Crystal record: Cs4CdSc2Cl12 (R-3m)

Cs4CdSc2Cl12 was built from Cs4CdBi2Cl12 (R-3m) by replacing Bi by Sc.

How was it computed?
VASP relaxed the cell in r2SCAN, with PBE PAW potentials (Cl, Sc_sv, Cd, Cs_sv), a 450 eV cutoff, Gaussian smearing of 0.02 eV. A copy was also relaxed with the hybrid HSE06 (VASP) and PBEsol (GPAW).

Computing times, on virtual CPUs of a shared Intel Xeon server
Method | k-points | One run
r2SCAN (VASP) | 3×3×3 | not given
r2SCAN (GPAW) | 3×3×3 | 47 min on 8 CPUs
PBEsol (GPAW) | 3×3×3 | 5.8 min on 6 CPUs
MS0 (VASP) | 3×3×3 | not given
rSCAN (GPAW) | 3×3×3 | 54 min on 4 CPUs
HSE06 (VASP) | 2×2×2 | not given
B3LYP (VASP) | 2×2×2 | not given
One run is the wall time to compute the 19-atom cell from scratch, at fixed geometry with those k-points, plus any analysis of its bands, orbitals and charges, which differs between methods. Semilocal runs correct the energies, forces and stresses of HSE06 (VASP) for a coarse k-mesh, and a single run's time leaves them out.

The HSE06 k-mesh is coarse, which can put its gap about 0.05 eV off.

What does the calculation predict?
Method | Band gap (eV) | Formation energy (eV/atom) | Volume per atom (Å³)
r2SCAN | 4.17 | −2.264 | 29.90
HSE06 | 5.02 | −2.103 | 30.82
PBEsol | 3.67 | −2.038 | 28.75

In r2SCAN the gap is nearly direct; the valence edge is mainly Cl p; the conduction edge is mainly Sc d and Cd s.

What is known of its stability?
At 0 K, the machine-learned potential PET-OMAD-S finds no imaginary vibration in a supercell of 76 atoms.

Where are the atoms?
The crystal is trigonal (R-3m). Its primitive cell in extended XYZ format, in Å:
19
Lattice="-3.675 6.3652 0 3.675 6.3652 0 3.675 -2.1217 -12.1412" pbc="T T T"
Cl -1.787 5.275 -1.488
Cl 5.462 5.334 -10.653
Cl 0 2.18 -1.488
Cl 3.675 8.428 -10.653
Cl 1.787 5.275 -1.488
Cl 1.888 5.334 -10.653
Cl 1.759 3.228 -4.395
Cl 1.916 7.381 -7.746
Cl 0 6.274 -4.395
Cl 3.675 4.334 -7.746
Cl 1.916 9.593 -4.395
Cl 1.759 1.015 -7.746
Cd 0 0 0
Cs 0 4.243 -7.459
Cs 3.675 6.365 -4.683
Cs 3.675 2.122 -10.533
Cs 0 8.487 -1.608
Sc 0 4.243 -3.112
Sc 3.675 6.365 -9.03